Relaxed structures from a DFT study of interstitial Ti in Y3Al5O12 (Ia-3d)

They can include metastable forms and reference structures, such as a clean host or a free molecule. Learned potentials proposed many of the starting structures, and made any amorphous part.

A periodic cell (Al40O96TiY24, charge -2), relaxed in r2SCAN:
161
Lattice="0 0 -12.0104 0 12.0104 0 12.0104 0 0" pbc="T T T"
Y 9.032 4.513 -11.958
Y 9.003 10.49 -12.009
O 0.621 7.802 -11.676
O 11.396 10.193 -11.668
O 5.49 1.757 -11.588
O 6.591 4.22 -11.636
O 1.798 11.674 -11.535
O 7.803 0.334 -11.39
O 4.22 5.642 -11.404
O 10.239 6.44 -11.426
O 9.523 2.579 -10.765
O 2.527 3.338 -10.805
O 8.4 8.634 -10.79
O 3.618 9.37 -10.796
Ti 1.502 1.503 -10.512
Al 6.031 3.013 -10.491
Y 11.706 3.307 -10.509
Y 6.014 8.998 -10.509
Al 12 8.981 -10.527
O 0.423 5.489 -10.253
O 11.676 0.475 -10.213
O 6.378 6.613 -10.228
O 5.643 11.395 -10.222
O 8.572 4.774 -9.591
O 2.669 7.209 -9.628
O 9.371 10.793 -9.615
O 3.338 1.204 -9.483
O 10.793 8.422 -9.382
O 1.246 9.523 -9.43
O 7.21 2.381 -9.342
O 4.819 3.617 -9.35
Y 10.499 5.98 -9.059
Al 8.962 3.006 -8.972
Al 3.055 3.053 -8.956
Al 1.52 6.03 -8.996
Y 4.522 6.01 -9.009
Al 7.497 6.018 -8.998
Al 3.038 8.961 -9.004
Al 9.019 9.004 -9.001
Al 4.51 11.997 -8.999
Y 7.507 12.003 -9.002
Al 10.504 12.001 -8.995
O 1.205 2.526 -8.673
Y 1.502 11.707 -8.706
O 4.823 8.356 -8.641
O 7.221 9.613 -8.642
O 10.7 3.627 -8.509
O 9.371 1.213 -8.394
O 2.661 4.819 -8.392
O 8.631 7.224 -8.407
O 3.501 10.7 -8.383
O 5.643 0.605 -7.791
O 6.371 5.417 -7.782
O 0.374 6.59 -7.79
O 11.513 11.385 -7.699
Y 6.011 3 -7.489
Al 11.998 3.01 -7.501
Y 0.052 9.031 -7.497
Al 6.014 9.004 -7.505
O 3.619 2.659 -7.191
O 8.357 3.368 -7.188
O 2.42 8.571 -7.236
O 9.587 9.374 -7.215
O 10.219 5.637 -6.584
O 4.229 6.37 -6.593
O 7.794 11.643 -6.612
O 1.758 0.421 -6.521
O 11.396 1.787 -6.368
O 0.607 4.218 -6.368
O 6.616 7.791 -6.373
O 5.427 10.217 -6.373
Al 3.014 1.518 -5.98
Y 9 1.5 -5.997
Y 3.001 4.52 -6
Al 9.006 4.505 -5.997
Al 6.013 6.012 -5.997
Al 12.004 6.007 -6.016
Al 3.013 7.495 -5.991
Y 9.023 7.506 -6.019
Y 2.951 10.498 -6.03
Al 9 10.506 -6.002
Al 5.995 12.003 -6.002
Al 11.976 12.005 -5.96
O 6.614 1.782 -5.633
O 5.418 4.227 -5.639
O 11.41 7.787 -5.628
O 0.584 10.238 -5.57
O 4.221 0.373 -5.42
O 7.793 5.637 -5.395
O 1.783 6.376 -5.397
O 10.191 11.643 -5.354
O 2.383 2.667 -4.8
O 9.615 3.367 -4.791
O 3.604 8.63 -4.786
O 8.398 9.374 -4.789
Al 6.02 3.011 -4.514
Y 12.005 3.008 -4.504
Y 5.991 9.022 -4.504
Al 12.001 8.993 -4.494
O 0.335 0.619 -4.208
O 11.645 5.398 -4.217
O 5.638 6.614 -4.218
O 6.383 11.409 -4.222
O 3.369 4.821 -3.654
O 8.637 1.219 -3.611
O 9.376 7.22 -3.613
O 2.629 10.791 -3.588
O 4.775 2.418 -3.438
O 7.226 3.602 -3.38
O 1.22 8.399 -3.375
O 10.785 9.595 -3.369
Y 10.492 0.001 -3.008
Y 4.515 0.051 -2.978
Al 3.007 3.037 -3.048
Al 9.006 3.009 -2.992
Y 1.502 6.013 -3.011
Al 4.506 6.013 -3.005
Y 7.507 5.99 -2.989
Al 10.508 6.007 -3.011
Al 3.01 9.018 -3.006
Al 9.001 8.999 -3.01
Al 1.484 11.998 -3.028
Al 7.518 11.999 -3.016
O 10.794 2.396 -2.64
O 1.215 3.616 -2.64
O 7.221 8.397 -2.635
O 4.795 9.586 -2.635
O 2.581 1.244 -2.487
O 9.375 4.794 -2.424
O 3.368 7.219 -2.397
O 8.643 10.784 -2.414
O 6.442 0.583 -1.772
O 5.638 5.425 -1.793
O 11.645 6.656 -1.82
O 0.342 11.395 -1.817
Y 5.982 2.95 -1.512
Al 12.002 3.015 -1.507
Y 0.002 9.002 -1.518
Al 6.008 8.998 -1.503
O 3.628 3.499 -1.31
O 8.424 2.627 -1.218
O 9.596 8.64 -1.226
O 2.397 9.37 -1.217
O 10.194 0.341 -0.615
O 1.789 5.641 -0.615
O 7.789 6.381 -0.601
O 4.313 11.512 -0.625
O 11.385 4.312 -0.498
O 5.399 7.792 -0.366
O 6.657 10.19 -0.367
Y 3.306 1.501 -0.302
O 0.475 1.798 -0.335
Al 11.959 11.958 -0.051
Al 8.982 1.482 -0.011
Al 3.012 4.509 -0.013
Al 6.009 5.993 -0.007
Al 12.007 6.051 -0.035
Y 3.009 7.506 -0.007
Al 8.995 7.515 -0.01
Al 3.016 10.503 -0.009
Al 6.052 11.974 -0.004

A periodic cell (Al40O96TiY24, charge +1, atomic moments summing to 2.9 μB), relaxed in r2SCAN:
161
Lattice="0 0 -12.0104 0 12.0104 0 12.0104 0 0" pbc="T T T"
Al 8.998 7.52 -12.009
O 5.458 1.785 -11.656
O 6.607 4.226 -11.651
O 11.41 10.205 -11.651
O 0.607 7.801 -11.647
O 1.813 11.696 -11.515
O 7.8 0.364 -11.404
O 4.218 5.638 -11.41
O 10.212 6.392 -11.405
O 9.556 2.649 -10.793
O 2.508 3.32 -10.821
O 8.398 8.643 -10.786
O 3.596 9.386 -10.784
Ti 1.5 1.503 -10.509
Al 6.019 3.014 -10.512
Y 11.72 3.293 -10.509
Y 6.009 9.004 -10.509
Al 12 8.994 -10.506
O 11.695 0.494 -10.197
O 0.353 5.458 -10.225
O 6.37 6.615 -10.232
O 5.628 11.417 -10.234
O 8.622 4.801 -9.612
O 2.639 7.213 -9.615
O 9.376 10.796 -9.608
O 3.317 1.19 -9.503
O 7.213 2.396 -9.371
O 4.809 3.604 -9.367
O 10.787 8.407 -9.367
O 1.218 9.556 -9.363
Y 7.506 0.001 -9.009
Al 8.958 3.017 -8.98
Al 3.059 3.06 -8.951
Al 1.498 6.02 -8.997
Y 4.515 6.016 -9.008
Al 7.493 6.015 -9.01
Y 10.472 6.056 -8.987
Al 3.03 8.959 -8.994
Al 8.996 9.019 -8.998
Al 4.504 11.99 -8.995
Al 10.507 11.998 -8.987
O 1.19 2.508 -8.691
Y 1.501 11.719 -8.715
O 10.721 3.651 -8.562
O 4.806 8.371 -8.638
O 7.211 9.624 -8.638
O 9.384 1.227 -8.415
O 2.643 4.81 -8.407
O 8.617 7.233 -8.4
O 3.449 10.721 -8.36
O 5.636 0.6 -7.793
O 6.37 5.402 -7.794
O 0.358 6.608 -7.785
O 11.563 11.362 -7.718
Y 6.014 3.002 -7.495
Al 11.989 3.016 -7.505
Al 6.008 9.002 -7.502
Y 11.99 8.959 -7.471
O 3.603 2.644 -7.202
O 8.37 3.373 -7.205
O 2.398 8.622 -7.21
O 9.603 9.366 -7.21
O 1.785 0.355 -6.552
O 10.212 5.648 -6.601
O 4.216 6.372 -6.608
O 7.802 11.641 -6.622
O 11.416 1.777 -6.382
O 0.6 4.218 -6.374
O 6.614 7.788 -6.374
O 5.409 10.213 -6.363
Al 3.013 1.499 -5.991
Y 9.003 1.502 -6.001
Y 3.002 4.516 -5.996
Al 9.001 4.509 -6.002
Al 6.004 6.004 -6.007
Al 12.001 5.995 -5.994
Al 3.001 7.493 -5.995
Y 8.996 7.507 -5.994
Y 3.023 10.474 -5.955
Al 9.004 10.506 -5.999
Al 6.017 12.001 -6.016
Al 11.982 11.997 -5.955
O 6.614 1.778 -5.64
O 5.401 4.217 -5.64
O 11.402 7.781 -5.615
O 0.605 10.213 -5.619
O 4.226 0.36 -5.403
O 7.787 5.637 -5.396
O 1.777 6.371 -5.396
O 10.207 11.641 -5.367
O 2.395 2.64 -4.798
O 9.623 3.373 -4.8
O 3.61 8.618 -4.777
O 8.398 9.377 -4.784
Y 0 3.003 -4.504
Al 6.015 3.001 -4.518
Al 0.001 8.998 -4.49
Y 6.017 8.996 -4.504
O 0.363 0.608 -4.21
O 11.64 5.39 -4.208
O 5.637 6.615 -4.223
O 6.395 11.403 -4.23
O 8.643 1.225 -3.612
O 3.372 4.807 -3.64
O 9.376 7.226 -3.612
O 2.644 10.788 -3.604
O 4.801 2.398 -3.388
O 7.233 3.611 -3.393
O 1.224 8.399 -3.368
O 10.796 9.612 -3.368
Al 3.017 3.032 -3.052
Y 4.54 11.991 -3.052
Al 7.52 0.002 -3.013
Y 10.498 0.002 -3.011
Al 9.018 3.013 -3.014
Y 1.501 6.01 -3.007
Al 4.508 6.009 -3.009
Y 7.506 6.017 -3.014
Al 10.505 6.012 -3.006
Al 3.012 8.997 -2.992
Al 9.009 9.01 -3.001
Al 1.504 12.001 -3.017
O 10.795 2.404 -2.634
O 1.226 3.597 -2.626
O 7.226 8.399 -2.634
O 4.801 9.604 -2.645
O 2.649 1.218 -2.455
O 9.365 4.801 -2.407
O 3.372 7.212 -2.386
O 8.642 10.797 -2.398
O 6.391 0.605 -1.798
O 5.648 5.41 -1.798
O 11.64 6.643 -1.803
O 0.359 11.411 -1.806
Y 6.055 3.023 -1.537
Al 11.998 3.025 -1.502
Y 0.001 8.999 -1.513
Al 6.012 9.005 -1.506
O 3.652 3.45 -1.29
O 8.405 2.644 -1.223
O 9.611 8.642 -1.214
O 2.402 9.377 -1.214
O 10.204 0.36 -0.6
O 1.776 5.629 -0.594
O 7.78 6.396 -0.608
O 4.292 11.565 -0.648
O 11.361 4.293 -0.446
O 5.389 7.803 -0.37
O 6.642 10.208 -0.37
Y 3.294 1.502 -0.292
O 0.495 1.814 -0.316
Al 11.953 11.954 -0.057
Al 8.993 1.505 -0.01
Al 3.016 4.506 -0.021
Y 8.957 4.541 -0.02
Al 5.994 6.017 -0.009
Al 11.996 6.055 -0.028
Y 3.002 7.507 0.001
Al 3.023 10.509 -0.012
Y 8.998 10.498 0.001
Al 6.055 11.983 -0.014

A periodic cell (Al40O96TiY24, charge +3, atomic moments summing to 0.9 μB), relaxed in r2SCAN:
161
Lattice="0 0 -12.0104 0 12.0104 0 12.0104 0 0" pbc="T T T"
Al 3.019 4.492 -11.999
Al 0.092 6.003 -11.993
Al 5.955 5.997 -11.98
Y 3.021 7.511 -11.997
Al 3.016 10.519 -12.003
Y 9.003 10.528 -12.006
Y 8.956 4.454 -11.949
Al 8.833 7.502 -11.838
O 11.369 10.212 -11.669
O 5.4 1.78 -11.644
O 6.602 4.215 -11.642
O 10.176 6.381 -11.599
O 0.638 7.81 -11.616
O 7.812 0.353 -11.416
O 4.217 5.633 -11.375
O 1.778 11.636 -11.419
O 9.615 2.616 -10.8
O 2.384 3.369 -10.796
O 3.606 9.385 -10.786
O 8.348 8.705 -10.743
Y 0.007 2.988 -10.524
Al 5.989 2.995 -10.509
Y 5.96 9.049 -10.487
Al 11.998 9.018 -10.511
O 11.636 0.602 -10.239
O 0.348 5.425 -10.232
O 6.396 6.612 -10.216
O 5.643 11.406 -10.22
O 3.375 1.216 -9.615
O 8.655 4.803 -9.629
O 2.644 7.221 -9.61
O 9.383 10.799 -9.624
O 7.218 2.383 -9.406
O 4.79 3.615 -9.372
O 10.771 8.379 -9.404
O 1.197 9.62 -9.374
Y 1.505 0 -9.015
Al 4.503 -0.001 -9.004
Y 7.506 0 -9.009
Al 2.994 3 -9.014
Al 9.005 2.959 -9.041
Al 1.518 6.002 -9.028
Y 4.508 6.006 -8.993
Al 7.508 6.002 -9.001
Y 10.526 6.001 -9.031
Al 2.994 9.012 -9.003
Al 9.009 9.048 -8.995
Al 10.518 12.008 -9.016
O 1.202 2.382 -8.654
O 10.773 3.625 -8.63
O 4.785 8.399 -8.625
O 7.224 9.614 -8.608
O 9.387 1.207 -8.407
O 2.636 4.79 -8.41
O 8.662 7.209 -8.395
O 3.37 10.796 -8.4
O 5.641 0.604 -7.787
O 0.351 6.592 -7.823
O 11.639 11.404 -7.792
O 6.441 5.395 -7.745
Y 5.969 2.953 -7.518
Al 12.001 2.985 -7.524
Y 0.01 9.022 -7.511
Al 5.998 9.005 -7.498
O 8.346 3.29 -7.289
O 3.612 2.632 -7.223
O 2.384 8.639 -7.225
O 9.627 9.401 -7.234
O 1.781 0.37 -6.599
O 4.235 6.368 -6.624
O 7.808 11.655 -6.611
O 10.193 5.596 -6.462
O 11.377 1.79 -6.365
O 0.646 4.194 -6.421
O 6.619 7.777 -6.365
O 5.407 10.222 -6.37
Al 8.851 4.463 -6.181
Al 0.131 6.003 -6.093
Y 8.959 7.573 -6.109
Al 3.021 1.488 -6.015
Y 9.01 1.467 -6.018
Y 3.025 4.494 -6.009
Al 5.976 6.012 -5.999
Al 3.03 7.517 -6.026
Y 3 10.51 -6.008
Al 9.019 10.527 -6.016
Al 0.001 11.99 -6.014
Al 6.01 12.007 -5.999
O 6.637 1.785 -5.617
O 5.454 4.224 -5.629
O 11.398 7.742 -5.632
O 0.575 10.204 -5.632
O 4.233 0.366 -5.399
O 1.823 6.381 -5.437
O 10.227 11.638 -5.382
O 7.888 5.653 -5.289
O 2.421 2.615 -4.788
O 9.529 3.513 -4.774
O 3.634 8.638 -4.804
O 8.418 9.373 -4.817
Y 0.153 2.899 -4.526
Al 6.031 3.002 -4.49
Y 5.971 9.028 -4.508
Al 11.995 8.977 -4.5
O 11.804 5.285 -4.319
O 0.381 0.593 -4.216
Ti 10.025 5.429 -4.216
O 5.599 6.598 -4.215
O 6.391 11.384 -4.215
O 8.648 1.187 -3.615
O 3.344 4.782 -3.623
O 2.646 10.793 -3.617
O 9.385 7.225 -3.514
O 4.806 2.411 -3.369
O 1.236 8.409 -3.396
O 7.249 3.621 -3.332
O 10.787 9.568 -3.324
Al 8.962 9.065 -3.062
Al 1.529 -0.001 -3.005
Y 4.512 0.002 -3.003
Al 8.963 2.894 -2.979
Al 3.018 3.004 -2.988
Y 1.481 6.012 -2.992
Al 4.44 6.001 -3.007
Al 3.017 9.008 -3.025
Al 7.507 11.987 -2.994
Y 10.538 11.988 -3.005
Y 7.331 6.044 -2.933
O 10.773 2.467 -2.687
O 1.229 3.598 -2.627
O 7.209 8.413 -2.643
O 4.787 9.613 -2.636
O 2.65 1.217 -2.399
O 3.346 7.226 -2.398
O 8.651 10.767 -2.378
O 9.411 5.043 -2.326
Al 10.069 6.72 -1.903
O 6.395 0.612 -1.787
O 5.566 5.404 -1.773
O 0.388 11.412 -1.794
O 11.764 6.707 -1.736
Y 5.972 2.982 -1.487
Al 11.993 3.033 -1.515
Al 5.989 9.019 -1.494
Y 0.162 9.089 -1.488
O 8.438 2.648 -1.216
O 3.626 3.368 -1.208
O 9.567 8.372 -1.231
O 2.421 9.388 -1.22
O 10.222 0.363 -0.64
O 1.818 5.628 -0.598
O 7.739 6.372 -0.599
O 4.229 11.642 -0.606
O 0.576 1.797 -0.391
O 11.405 4.246 -0.372
O 5.399 7.798 -0.357
O 6.625 10.223 -0.373
Al -0.001 0.014 -0.005
Al 6.006 -0.001 -0.001
Y 2.996 1.498 -0.002
Al 9.021 1.485 -0.007

A periodic cell (Al40O96TiY24, charge -1, atomic moments summing to 0.7 μB), relaxed in r2SCAN:
161
Lattice="0 0 -12.0104 0 12.0104 0 12.0104 0 0" pbc="T T T"
Y 9.042 4.528 -11.954
O 0.626 7.805 -11.675
O 11.4 10.196 -11.666
O 5.458 1.779 -11.641
O 6.597 4.221 -11.637
O 1.802 11.687 -11.529
O 7.791 0.349 -11.414
O 4.224 5.636 -11.409
O 10.241 6.448 -11.427
O 9.528 2.591 -10.768
O 2.518 3.321 -10.807
O 8.394 8.642 -10.794
O 3.621 9.378 -10.802
Ti 1.471 1.487 -10.463
Al 6.019 3.009 -10.501
Y 11.702 3.313 -10.503
Y 6.012 9.001 -10.512
Al 12.001 8.982 -10.524
O 0.42 5.487 -10.253
O 11.67 0.477 -10.206
O 6.376 6.615 -10.228
O 5.633 11.417 -10.237
O 8.571 4.776 -9.591
O 2.669 7.208 -9.631
O 9.366 10.798 -9.619
O 3.333 1.205 -9.492
O 7.201 2.377 -9.356
O 4.815 3.611 -9.356
O 10.791 8.423 -9.381
O 1.245 9.523 -9.423
Y 10.496 5.989 -9.054
Al 8.956 3.007 -8.973
Al 3.055 3.055 -8.95
Al 1.518 6.03 -8.997
Y 4.522 6.01 -9.007
Al 7.494 6.019 -8.996
Al 3.039 8.957 -9.006
Al 9.016 9.007 -9.003
Al 4.505 11.995 -9
Y 7.504 12.006 -9.008
Al 10.498 11.999 -8.986
O 1.198 2.528 -8.666
Y 1.495 11.692 -8.683
O 4.821 8.356 -8.646
O 7.216 9.618 -8.648
O 10.699 3.629 -8.513
O 9.366 1.216 -8.396
O 2.659 4.816 -8.395
O 8.629 7.226 -8.409
O 3.497 10.699 -8.381
O 5.638 0.601 -7.791
O 6.369 5.408 -7.782
O 0.373 6.59 -7.789
O 11.512 11.379 -7.693
Y 6.012 3 -7.488
Al 11.989 3.012 -7.495
Y 0.042 9.017 -7.493
Al 6.014 9.002 -7.509
O 3.616 2.651 -7.191
O 8.352 3.366 -7.189
O 2.419 8.567 -7.235
O 9.588 9.373 -7.216
O 10.22 5.636 -6.584
O 4.23 6.364 -6.592
O 7.797 11.642 -6.615
O 1.762 0.408 -6.517
O 11.399 1.784 -6.363
O 0.611 4.213 -6.363
O 6.616 7.787 -6.378
O 5.427 10.212 -6.372
Al 3.017 1.508 -5.98
Y 9.003 1.5 -5.999
Y 3.003 4.516 -5.997
Al 9.006 4.503 -5.999
Al 6.014 6.005 -5.998
Al 12.006 6.002 -6.013
Al 3.014 7.489 -5.991
Y 9.025 7.504 -6.021
Y 2.953 10.483 -6.034
Al 9.004 10.506 -6.002
Al 6.004 11.995 -6.015
Al 11.975 12.002 -5.95
O 6.61 1.774 -5.629
O 5.412 4.217 -5.628
O 11.412 7.783 -5.626
O 0.586 10.233 -5.572
O 4.225 0.363 -5.407
O 7.794 5.637 -5.395
O 1.787 6.37 -5.392
O 10.193 11.643 -5.347
O 2.407 2.654 -4.788
O 9.62 3.367 -4.792
O 3.606 8.626 -4.786
O 8.399 9.372 -4.79
Y 0 3.005 -4.5
Al 6.019 3 -4.507
Y 6.005 9.001 -4.516
Al 12 8.992 -4.491
O 0.347 0.622 -4.198
O 11.652 5.392 -4.212
O 5.644 6.614 -4.217
O 6.387 11.402 -4.228
O 8.635 1.227 -3.604
O 3.38 4.81 -3.635
O 9.383 7.223 -3.612
O 2.632 10.789 -3.595
O 4.801 2.401 -3.386
O 7.233 3.61 -3.383
O 1.222 8.397 -3.374
O 10.786 9.603 -3.367
Al 7.511 0.001 -3.014
Y 10.492 0.001 -3.007
Al 3.02 3.032 -3.043
Al 9.02 3.015 -2.998
Y 1.506 6.009 -3.009
Al 4.514 6.01 -3.004
Y 7.521 6.008 -2.999
Al 10.515 6.008 -3.009
Al 3.008 9.007 -3.008
Al 9.003 9.006 -3.011
Al 1.494 12 -3.019
Y 4.52 11.995 -3.05
O 10.797 2.399 -2.632
O 1.231 3.594 -2.63
O 7.222 8.397 -2.638
O 4.799 9.602 -2.646
O 2.634 1.221 -2.462
O 9.378 4.799 -2.423
O 3.379 7.218 -2.397
O 8.633 10.794 -2.408
O 6.389 0.602 -1.797
O 5.651 5.409 -1.794
O 11.651 6.655 -1.817
O 0.349 11.4 -1.812
Y 6.054 3.018 -1.515
Al 12.007 3.014 -1.5
Y 0.001 9.001 -1.518
Al 6.009 9.001 -1.51
O 3.647 3.455 -1.285
O 8.412 2.638 -1.219
O 9.597 8.649 -1.226
O 2.404 9.374 -1.221
O 10.196 0.351 -0.612
O 1.796 5.633 -0.616
O 7.79 6.385 -0.601
O 4.287 11.56 -0.645
O 11.388 4.31 -0.491
O 5.4 7.792 -0.375
O 6.637 10.203 -0.376
Y 3.267 1.503 -0.276
O 0.494 1.795 -0.327
Al 11.954 11.958 -0.053
Al 8.985 1.493 -0.011
Al 3.015 4.503 -0.009
Al 6.012 6.003 -0.003
Al 0.001 6.054 -0.035
Y 3.009 7.505 -0.005
Al 8.995 7.523 -0.012
Al 3.016 10.508 -0.013
Y 9 10.496 0
Al 6.043 11.982 -0.016

A periodic cell (Al20O48TiY12, charge +4), relaxed in r2SCAN:
81
Lattice="6.0052 6.0052 -6.0052 6.0052 6.0052 6.0052 6.0052 -6.0052 -6.0052" pbc="T T T"
O 11.573 0.593 -10.234
Al 10.458 -0.007 -9.015
O 13.226 2.451 -8.692
O 9.308 1.194 -8.401
Al 12.016 3.034 -7.522
O 8.349 3.394 -7.241
O 6.606 -4.211 -6.359
O 11.416 1.787 -6.393
O 12.586 4.243 -6.379
O 7.808 -0.385 -6.332
Al 9.178 -1.508 -6.165
Y 9.105 1.594 -6.163
Al 8.944 4.505 -6.001
Al 6.037 5.969 -6.002
Al 11.87 5.996 -6.008
Y 15.082 4.423 -5.911
O 6.594 1.717 -5.629
O 10.149 -0.329 -5.295
O 7.762 5.631 -5.35
O 14.353 2.609 -4.794
O 9.576 3.342 -4.818
O 8.438 -2.398 -4.734
Y 5.875 -3.1 -4.503
Al 6.014 2.958 -4.5
Y 12.019 3.012 -4.52
O 6.205 -0.71 -4.26
Ti 7.944 -0.551 -4.206
O 12.406 0.598 -4.231
O 11.637 5.427 -4.244
O 15.312 4.814 -3.644
O 9.335 7.219 -3.627
O 8.536 1.139 -3.522
O 4.74 2.41 -3.419
O 13.213 8.372 -3.414
O 7.215 3.567 -3.333
Al 9.032 3.063 -3.051
Y 4.466 0.016 -2.988
Y 10.68 0.024 -2.966
Y 7.459 5.989 -2.994
Al 10.473 5.999 -3.032
Y 13.453 6.009 -3.04
Al 9.037 8.921 -2.954
O 10.785 2.386 -2.666
O 4.748 -2.416 -2.612
O 13.22 3.648 -2.616
O 8.533 -1.035 -2.406
O 2.617 1.216 -2.392
O 9.352 4.778 -2.401
O 6.194 0.698 -1.757
Al 7.901 0.651 -1.797
O 5.524 5.398 -1.751
O 11.633 6.591 -1.823
Y 5.888 3.039 -1.519
Al 12.001 3.003 -1.511
Y 12.019 8.999 -1.5
O 8.432 2.378 -1.278
O 3.603 3.308 -1.273
O 9.575 8.652 -1.205
O 7.761 6.362 -0.655
O 4.134 -0.368 -0.601
O 10.25 0.337 -0.648
O 11.351 4.205 -0.391
Al 11.843 6.019 -0.094
Y 2.957 1.462 -0.007
Y 8.96 4.514 -0.007
Al 6.031 6.029 -0.002
Al 8.946 7.496 -0.015
Al 9.18 1.494 0.116
O 7.825 0.362 0.228
O 6.568 4.214 0.345
O 5.319 1.802 0.393
O 11.43 10.197 0.368
O 10.155 6.361 0.572
O 9.612 2.669 1.254
Al 5.97 3.006 1.504
O 8.629 4.783 2.359
O 4.76 3.625 2.672
Al 8.966 3.047 3.007
Al 7.54 5.998 2.988
Al 8.967 8.966 2.962
O 6.426 5.395 4.224

A periodic cell (Al20O48TiY12, atomic moments summing to 1.8 μB), relaxed in r2SCAN:
81
Lattice="6.0052 6.0052 -6.0052 6.0052 6.0052 6.0052 6.0052 -6.0052 -6.0052" pbc="T T T"
O 11.594 0.824 -10.271
Al 10.617 -0.086 -9.02
Al 9.028 2.967 -9.015
O 13.26 2.382 -8.606
O 9.433 1.17 -8.42
Al 12.032 2.977 -7.498
O 8.459 3.372 -7.237
O 7.848 -0.473 -6.667
O 6.668 -4.212 -6.409
O 12.632 4.244 -6.421
O 11.432 1.836 -6.307
Y 9.09 1.457 -6.124
Al 9.051 -1.53 -5.96
Al 8.988 4.47 -5.966
Y 15.005 4.481 -6
O 6.772 1.641 -5.86
O 7.752 5.602 -5.388
O 13.792 6.379 -5.427
O 10.226 -0.373 -5.304
O 14.421 2.608 -4.78
O 9.593 3.306 -4.772
O 8.438 -2.654 -4.748
Y 6.041 -3.025 -4.501
Y 12.006 3.037 -4.504
O 6.457 -0.6 -4.198
O 12.395 0.644 -4.162
O 11.646 5.374 -4.244
Al 5.649 3.948 -4.104
Ti 6.568 1.591 -3.918
O 15.32 4.773 -3.658
O 9.382 7.176 -3.644
O 8.568 1.099 -3.506
O 4.784 2.466 -3.389
O 7.278 3.475 -3.369
O 13.256 8.357 -3.341
Y 10.54 -0.03 -2.982
Al 9.048 2.992 -2.958
Al 14.976 2.983 -2.987
Y 7.452 5.984 -2.954
Al 10.497 5.962 -3.034
Y 13.545 6.008 -3.023
Al 9.075 8.904 -2.968
Y 4.468 -0.111 -2.934
Al 7.571 -0.279 -2.841
O 4.82 -2.415 -2.633
O 10.794 2.381 -2.632
O 13.221 3.578 -2.641
O 2.669 1.196 -2.385
O 9.372 4.769 -2.401
O 8.76 -1.354 -2.305
O 6.388 0.589 -1.833
O 11.641 6.528 -1.839
O 5.633 5.58 -1.564
Al 12.02 2.983 -1.513
Y 5.968 3.177 -1.404
Y 12.042 8.984 -1.441
O 8.398 2.656 -1.193
O 3.621 3.362 -1.202
O 9.673 8.555 -1.19
O 4.212 -0.391 -0.561
O 10.211 0.421 -0.64
O 7.845 6.365 -0.513
O 11.421 4.18 -0.371
Al 12.057 5.916 -0.131
Al 6.005 0.01 0.011
Al 11.994 0.075 -0.032
Y 3.006 1.483 0.025
Al 9.002 1.518 0.009
Y 9.027 4.502 0.015
Al 6.059 6.058 0.114
Al 9.084 7.477 0.052
O 11.318 10.297 0.235
O 5.418 1.792 0.368
O 6.631 4.233 0.467
O 10.322 6.349 0.64
O 9.591 2.655 1.22
Al 6.041 2.965 1.544
O 8.633 4.775 2.407
O 4.828 3.549 2.667
Al 7.525 6.003 3.02
O 6.392 5.414 4.219

A periodic cell (Al20O48TiY12, charge -2), relaxed in r2SCAN:
81
Lattice="6.0052 6.0052 -6.0052 6.0052 6.0052 6.0052 6.0052 -6.0052 -6.0052" pbc="T T T"
O 11.38 0.736 -10.168
Al 8.992 -3.002 -8.987
Al 10.435 -0.024 -8.945
O 13.145 2.454 -8.557
O 9.303 1.172 -8.387
O 8.205 3.147 -7.368
Al 11.848 3.131 -7.363
O 7.783 -0.383 -6.59
O 12.894 4.354 -6.496
O 6.461 -4.17 -6.417
O 11.491 1.651 -6.369
Ti 7.904 4.483 -6.064
Al 8.979 -1.552 -5.989
Y 9.064 1.532 -6.019
Y 15.03 4.495 -5.98
Al 10.265 4.589 -5.718
O 6.52 1.734 -5.626
O 10.217 -0.428 -5.388
O 13.858 6.42 -5.322
O 7.424 6.014 -5.079
O 8.346 -2.676 -4.79
O 14.405 2.623 -4.783
O 9.41 3.321 -4.692
Y 6.007 -3.004 -4.462
Y 12.078 2.88 -4.516
Al 6.02 2.994 -4.494
O 11.472 5.319 -4.341
O 6.373 -0.623 -4.213
O 12.398 0.51 -4.131
O 8.7 1.184 -3.648
O 15.351 4.765 -3.591
O 9.361 7.267 -3.534
O 4.767 2.403 -3.388
O 13.176 8.35 -3.433
O 7.166 3.605 -3.291
Al 7.572 -0.016 -3.08
Al 8.949 -2.992 -3.011
Y 4.509 0.016 -3.031
Y 10.53 -0.002 -2.997
Al 8.955 2.997 -2.964
Al 10.433 5.987 -3.036
Y 13.477 5.987 -3.015
Y 7.43 6.118 -2.903
O 4.732 -2.39 -2.687
O 10.781 2.434 -2.654
O 13.206 3.67 -2.618
O 8.692 -1.222 -2.466
O 2.616 1.264 -2.442
O 9.314 4.817 -2.369
O 6.633 0.802 -1.886
O 5.594 5.374 -1.773
O 11.616 6.545 -1.841
Y 5.937 3.026 -1.505
Al 11.964 3.068 -1.522
Y 11.904 8.887 -1.542
O 8.438 2.67 -1.194
O 3.6 3.355 -1.212
O 9.589 8.635 -1.201
O 4.655 -0.101 -0.873
O 10.151 0.392 -0.641
O 7.787 6.364 -0.558
O 11.371 4.249 -0.36
Al 6.281 0.178 -0.192
Y 2.995 1.296 -0.034
Al 9.008 1.548 0.011
Y 8.999 4.524 0.012
Al 6.005 5.95 0.044
Al 12.006 5.982 0.003
Al 8.992 7.503 0.014
Al 11.806 0.166 0.095
O 5.506 1.81 0.37
O 6.622 4.225 0.36
O 11.398 10.247 0.407
O 10.214 6.378 0.582
O 9.574 2.671 1.214
Al 6.001 3.033 1.489
O 8.608 4.784 2.385
O 4.785 3.611 2.619
Al 8.959 2.979 2.97
Al 7.537 5.958 3.149
O 6.376 5.351 4.363
